Relaxed structures: Sb4SSeTe4

One point defect at a time was put into Sb4SSeTe4: S-on-Se antisite; Te vacancy (site 3 of 4); Se interstitial. The perfect cell has 40 atoms. Its lattice was held, and the atoms relaxed.

Sb4SSeTe4 (R3m), relaxed in LDA (CP2K):
{"group": "R3m", "cell": {"a": 4.162, "c": 57.599}, "sites": [["S", "3a", 0, 0, 0.9971], ["Sb", "3a", 0, 0, 0.2034], ["Sb", "3a", 0, 0, 0.3026], ["Sb", "3a", 0, 0, 0.6921], ["Sb", "3a", 0, 0, 0.8005], ["Se", "3a", 0, 0, 0.6101], ["Te", "3a", 0, 0, 0.1035], ["Te", "3a", 0, 0, 0.3889], ["Te", "3a", 0, 0, 0.5016], ["Te", "3a", 0, 0, 0.9002]]}

A neutral S-on-Se antisite in Sb4SSeTe4 (R3m), 40-atom cell, relaxed in r2SCAN+D3(BJ) (our DFT code):
{"group": "R3m", "cell": {"a": 8.346, "c": 60.002}, "sites": [["S", "3a", 0, 0, 0.6145], ["S", "3a", 0, 0, 0.9977], ["S", "9b", 0.178, 0.356, 0.3305], ["Sb", "3a", 0, 0, 0.2021], ["Sb", "3a", 0, 0, 0.3016], ["Sb", "3a", 0, 0, 0.6907], ["Sb", "3a", 0, 0, 0.8011], ["Sb", "9b", 0.0005, 0.5002, 0.8013], ["Sb", "9b", 0.0006, 0.5003, 0.202], ["Sb", "9b", 0.006, 0.503, 0.6924], ["Sb", "9b", 0.0117, 0.5058, 0.3035], ["Se", "9b", 0.173, 0.3461, 0.9452], ["Te", "3a", 0, 0, 0.1058], ["Te", "3a", 0, 0, 0.3874], ["Te", "3a", 0, 0, 0.5015], ["Te", "3a", 0, 0, 0.8976], ["Te", "9b", 0.0001, 0.5, 0.5013], ["Te", "9b", 0.0002, 0.5001, 0.1054], ["Te", "9b", 0.1675, 0.335, 0.2308], ["Te", "9b", 0.169, 0.3381, 0.7209]]}

A neutral S-on-Se antisite in Sb4SSeTe4 (R3m), 40-atom cell, relaxed in rVV10 (our DFT code):
{"group": "R3m", "cell": {"a": 8.546, "c": 59.65}, "sites": [["S", "3a", 0, 0, 0.003], ["S", "3a", 0, 0, 0.387], ["S", "9b", 0.0161, 0.508, 0.003], ["Sb", "3a", 0, 0, 0.1995], ["Sb", "3a", 0, 0, 0.3084], ["Sb", "3a", 0, 0, 0.6991], ["Sb", "3a", 0, 0, 0.7964], ["Sb", "9b", 0.1669, 0.3338, 0.5328], ["Sb", "9b", 0.1669, 0.3339, 0.1302], ["Sb", "9b", 0.1689, 0.3377, 0.6405], ["Sb", "9b", 0.1717, 0.3434, 0.0308], ["Se", "9b", 0.0086, 0.5043, 0.3897], ["Te", "3a", 0, 0, 0.1006], ["Te", "3a", 0, 0, 0.4985], ["Te", "3a", 0, 0, 0.6116], ["Te", "3a", 0, 0, 0.8958], ["Te", "9b", 0.0001, 0.5001, 0.4985], ["Te", "9b", 0.0022, 0.5011, 0.1006], ["Te", "9b", 0.0025, 0.5013, 0.6113], ["Te", "9b", 0.1667, 0.3335, 0.2293]]}

A neutral S-on-Se antisite in Sb4SSeTe4 (R3m), 40-atom cell, relaxed in LDA (CP2K):
{"group": "R3m", "cell": {"a": 8.323, "c": 57.599}, "sites": [["S", "3a", 0, 0, 0.0036], ["S", "3a", 0, 0, 0.3877], ["S", "9b", 0.0043, 0.5022, 0.0032], ["Sb", "3a", 0, 0, 0.1991], ["Sb", "3a", 0, 0, 0.3081], ["Sb", "3a", 0, 0, 0.6981], ["Sb", "3a", 0, 0, 0.7957], ["Sb", "9b", 0.1667, 0.3334, 0.5327], ["Sb", "9b", 0.1668, 0.3336, 0.1299], ["Sb", "9b", 0.1673, 0.3346, 0.6415], ["Sb", "9b", 0.1696, 0.3392, 0.0311], ["Se", "9b", 0.0035, 0.5017, 0.3903], ["Te", "3a", 0, 0, 0.0997], ["Te", "3a", 0, 0, 0.4983], ["Te", "3a", 0, 0, 0.6115], ["Te", "3a", 0, 0, 0.8964], ["Te", "9b", 0.0003, 0.5002, 0.8964], ["Te", "9b", 0.0006, 0.5003, 0.4982], ["Te", "9b", 0.0012, 0.5006, 0.6113], ["Te", "9b", 0.0027, 0.5013, 0.0994]]}

A neutral Te vacancy (site 3 of 4) in Sb4SSeTe4 (R3m), 40-atom cell, relaxed in r2SCAN+D3(BJ) (our DFT code):
{"group": "R3m", "cell": {"a": 8.346, "c": 60.002}, "sites": [["S", "3a", 0, 0, 0.4994], ["S", "9b", 0.0311, 0.5155, 0.4978], ["Sb", "3a", 0, 0, 0.1949], ["Sb", "3a", 0, 0, 0.2999], ["Sb", "3a", 0, 0, 0.7011], ["Sb", "3a", 0, 0, 0.8048], ["Sb", "9b", 0.1669, 0.3338, 0.0344], ["Sb", "9b", 0.1673, 0.3346, 0.6338], ["Sb", "9b", 0.1726, 0.3453, 0.1373], ["Sb", "9b", 0.1845, 0.3691, 0.5264], ["Se", "3a", 0, 0, 0.1137], ["Se", "9b", 0.0207, 0.5103, 0.1131], ["Te", "3a", 0, 0, 0.0006], ["Te", "3a", 0, 0, 0.3963], ["Te", "3a", 0, 0, 0.6048], ["Te", "9b", 0.0011, 0.5006, 0.0006], ["Te", "9b", 0.0012, 0.5006, 0.3968], ["Te", "9b", 0.0039, 0.502, 0.6046], ["Te", "9b", 0.1668, 0.3336, 0.2205]]}

A neutral Te vacancy (site 3 of 4) in Sb4SSeTe4 (R3m), 40-atom cell, relaxed in rVV10 (our DFT code):
{"group": "R3m", "cell": {"a": 8.546, "c": 59.65}, "sites": [["S", "3a", 0, 0, 0.0007], ["S", "9b", 0.1801, 0.3602, 0.3356], ["Sb", "3a", 0, 0, 0.2014], ["Sb", "3a", 0, 0, 0.3047], ["Sb", "3a", 0, 0, 0.6963], ["Sb", "3a", 0, 0, 0.798], ["Sb", "9b", 0.0003, 0.5002, 0.7975], ["Sb", "9b", 0.0014, 0.5007, 0.2001], ["Sb", "9b", 0.01, 0.505, 0.697], ["Sb", "9b", 0.0331, 0.5166, 0.3063], ["Se", "3a", 0, 0, 0.3881], ["Se", "9b", 0.1747, 0.3495, 0.722], ["Te", "3a", 0, 0, 0.1016], ["Te", "3a", 0, 0, 0.499], ["Te", "3a", 0, 0, 0.8964], ["Te", "9b", 0.001, 0.5005, 0.6115], ["Te", "9b", 0.1676, 0.3351, 0.8326], ["Te", "9b", 0.1676, 0.3351, 0.4346], ["Te", "9b", 0.1696, 0.3391, 0.2302]]}

A neutral Te vacancy (site 3 of 4) in Sb4SSeTe4 (R3m), 40-atom cell, relaxed in LDA (CP2K):
{"group": "R3m", "cell": {"a": 8.323, "c": 57.599}, "sites": [["S", "3a", 0, 0, 0.5002], ["S", "9b", 0.1729, 0.3458, 0.8363], ["Sb", "3a", 0, 0, 0.1973], ["Sb", "3a", 0, 0, 0.2976], ["Sb", "3a", 0, 0, 0.701], ["Sb", "3a", 0, 0, 0.8065], ["Sb", "9b", 0.0004, 0.5002, 0.297], ["Sb", "9b", 0.001, 0.5005, 0.6999], ["Sb", "9b", 0.0046, 0.5023, 0.1967], ["Sb", "9b", 0.026, 0.513, 0.8071], ["Se", "3a", 0, 0, 0.8889], ["Se", "9b", 0.172, 0.3439, 0.2226], ["Te", "3a", 0, 0, 0.3968], ["Te", "3a", 0, 0, 0.6002], ["Te", "3a", 0, 0, 0.9985], ["Te", "9b", 0.0013, 0.5007, 0.1115], ["Te", "9b", 0.1674, 0.3349, 0.3322], ["Te", "9b", 0.1675, 0.3349, 0.9335], ["Te", "9b", 0.1691, 0.3383, 0.7305]]}

A neutral Se interstitial in Sb4SSeTe4 (R3m), 40-atom cell, relaxed in r2SCAN+D3(BJ) (our DFT code):
{"group": "R3m", "cell": {"a": 8.346, "c": 60.002}, "sites": [["S", "3a", 0, 0, 0.4935], ["S", "9b", 0.1823, 0.3645, 0.8278], ["Sb", "3a", 0, 0, 0.1873], ["Sb", "3a", 0, 0, 0.3061], ["Sb", "3a", 0, 0, 0.7054], ["Sb", "3a", 0, 0, 0.8006], ["Sb", "9b", 0.0068, 0.5034, 0.8011], ["Sb", "9b", 0.0073, 0.5036, 0.1885], ["Sb", "9b", 0.1676, 0.3351, 0.0376], ["Sb", "9b", 0.1676, 0.3351, 0.6379], ["Se", "3a", 0, 0, 0.109], ["Se", "3a", 0, 0, 0.2462], ["Se", "9b", 0.1756, 0.3512, 0.4436], ["Te", "3a", 0, 0, 0.0051], ["Te", "3a", 0, 0, 0.4006], ["Te", "3a", 0, 0, 0.6088], ["Te", "3a", 0, 0, 0.8833], ["Te", "9b", 0.0005, 0.5003, 0.3996], ["Te", "9b", 0.0031, 0.5015, 0.0043], ["Te", "9b", 0.005, 0.5025, 0.6089], ["Te", "9b", 0.1719, 0.3439, 0.2175]]}

A neutral Se interstitial in Sb4SSeTe4 (R3m), 40-atom cell, relaxed in rVV10 (our DFT code):
{"group": "R3m", "cell": {"a": 8.546, "c": 59.65}, "sites": [["S", "3a", 0, 0, 0.5065], ["S", "9b", 0.0276, 0.5138, 0.5057], ["Sb", "3a", 0, 0, 0.2001], ["Sb", "3a", 0, 0, 0.2932], ["Sb", "3a", 0, 0, 0.6937], ["Sb", "3a", 0, 0, 0.8123], ["Sb", "9b", 0.0014, 0.5007, 0.295], ["Sb", "9b", 0.1668, 0.3336, 0.0296], ["Sb", "9b", 0.1686, 0.3372, 0.1442], ["Sb", "9b", 0.1691, 0.3381, 0.5328], ["Se", "3a", 0, 0, 0.7533], ["Se", "3a", 0, 0, 0.8921], ["Se", "9b", 0.0142, 0.5071, 0.891], ["Te", "3a", 0, 0, 0.115], ["Te", "3a", 0, 0, 0.3931], ["Te", "3a", 0, 0, 0.5982], ["Te", "3a", 0, 0, 0.9952], ["Te", "9b", 0.0001, 0.5, 0.599], ["Te", "9b", 0.0133, 0.5066, 0.1149], ["Te", "9b", 0.1682, 0.3365, 0.329], ["Te", "9b", 0.1708, 0.3415, 0.7257]]}

A neutral Se interstitial in Sb4SSeTe4 (R3m), 40-atom cell, relaxed in LDA (CP2K):
{"group": "R3m", "cell": {"a": 8.323, "c": 57.599}, "sites": [["S", "3a", 0, 0, 0.5071], ["S", "9b", 0.0197, 0.5098, 0.5059], ["Sb", "3a", 0, 0, 0.1994], ["Sb", "3a", 0, 0, 0.2933], ["Sb", "3a", 0, 0, 0.694], ["Sb", "3a", 0, 0, 0.8122], ["Sb", "9b", 0.0009, 0.5004, 0.2944], ["Sb", "9b", 0.1671, 0.3341, 0.0291], ["Sb", "9b", 0.1676, 0.3352, 0.1454], ["Sb", "9b", 0.1679, 0.3359, 0.533], ["Se", "3a", 0, 0, 0.7534], ["Se", "3a", 0, 0, 0.8925], ["Se", "9b", 0.0112, 0.5056, 0.8916], ["Te", "3a", 0, 0, 0.1154], ["Te", "3a", 0, 0, 0.3933], ["Te", "3a", 0, 0, 0.5972], ["Te", "3a", 0, 0, 0.9948], ["Te", "9b", 0.0122, 0.5061, 0.1152], ["Te", "9b", 0.1668, 0.3337, 0.9312], ["Te", "9b", 0.168, 0.336, 0.3286], ["Te", "9b", 0.1706, 0.3412, 0.726]]}
